Relaxed structures: FePd2Se2

A uniaxial stress strained FePd2Se2 along [010]. Positive strain is tensile. The atoms and the rest of the lattice relaxed, so that the only stress is the imposed one.

FePd2Se2 (Ibam), spin-polarized, relaxed in PBEsol:
{"group": "Ibam", "cell": {"a": 5.856, "b": 10.431, "c": 5.008}, "sites": [["Fe", "4a", 0, 0, 0.25], ["Pd", "8j", 0.1209, 0.3889, 0.5], ["Se", "8j", 0.2033, 0.1441, 0.5]]}

FePd2Se2 (Ibam), spin-polarized, relaxed in r2SCAN (doubtful):
{"group": "Ibam", "cell": {"a": 6.079, "b": 11.022, "c": 4.981}, "sites": [["Fe", "4a", 0, 0, 0.25], ["Pd", "8j", 0.1233, 0.3907, 0.5], ["Se", "8j", 0.2175, 0.1475, 0.5]]}

FePd2Se2 (Ibam), -0.8% uniaxial strain along [010], spin-polarized, relaxed in PBEsol:
{"group": "Ibam", "cell": {"a": 5.874, "b": 10.349, "c": 5.017}, "sites": [["Fe", "4a", 0, 0, 0.25], ["Pd", "8j", 0.1214, 0.3888, 0.5], ["Se", "8j", 0.2041, 0.144, 0.5]]}

FePd2Se2 (Ibam), -0.8% uniaxial strain along [010], spin-polarized, relaxed in r2SCAN (doubtful):
{"group": "Ibam", "cell": {"a": 6.087, "b": 10.949, "c": 4.997}, "sites": [["Fe", "4a", 0, 0, 0.25], ["Pd", "8j", 0.1231, 0.3905, 0.5], ["Se", "8j", 0.2176, 0.1475, 0.5]]}

FePd2Se2 (Ibam), -1.6% uniaxial strain along [010], spin-polarized, relaxed in PBEsol:
{"group": "Ibam", "cell": {"a": 5.894, "b": 10.265, "c": 5.027}, "sites": [["Fe", "4a", 0, 0, 0.25], ["Pd", "8j", 0.1219, 0.3888, 0.5], ["Se", "8j", 0.2051, 0.1439, 0.5]]}

FePd2Se2 (Ibam), -1.6% uniaxial strain along [010], spin-polarized, relaxed in r2SCAN (doubtful):
{"group": "Ibam", "cell": {"a": 6.098, "b": 10.861, "c": 5.019}, "sites": [["Fe", "4a", 0, 0, 0.25], ["Pd", "8j", 0.1226, 0.3902, 0.5], ["Se", "8j", 0.2176, 0.1476, 0.5]]}

FePd2Se2 (Ibam), -2.4% uniaxial strain along [010], spin-polarized, relaxed in PBEsol:
{"group": "Ibam", "cell": {"a": 5.916, "b": 10.182, "c": 5.036}, "sites": [["Fe", "4a", 0, 0, 0.25], ["Pd", "8j", 0.1225, 0.3888, 0.5], ["Se", "8j", 0.206, 0.1437, 0.5]]}

FePd2Se2 (Ibam), -2.4% uniaxial strain along [010], spin-polarized, relaxed in r2SCAN (doubtful):
{"group": "Ibam", "cell": {"a": 6.107, "b": 10.772, "c": 5.04}, "sites": [["Fe", "4a", 0, 0, 0.25], ["Pd", "8j", 0.1224, 0.39, 0.5], ["Se", "8j", 0.2176, 0.1476, 0.5]]}

FePd2Se2 (Ibam), -2.4% uniaxial strain along [010], other dimensions held, spin-polarized, relaxed in PBEsol:
{"group": "Ibam", "cell": {"a": 5.855, "b": 10.182, "c": 5.007}, "sites": [["Fe", "4a", 0, 0, 0.25], ["Pd", "8j", 0.1226, 0.3889, 0.5], ["Se", "8j", 0.205, 0.1447, 0.5]]}

FePd2Se2 (Ibam), -2.4% uniaxial strain along [010], other dimensions held, spin-polarized, relaxed in r2SCAN (doubtful):
{"group": "Ibam", "cell": {"a": 6.077, "b": 10.772, "c": 4.977}, "sites": [["Fe", "4a", 0, 0, 0.25], ["Pd", "8j", 0.1227, 0.3902, 0.5], ["Se", "8j", 0.2169, 0.1482, 0.5]]}
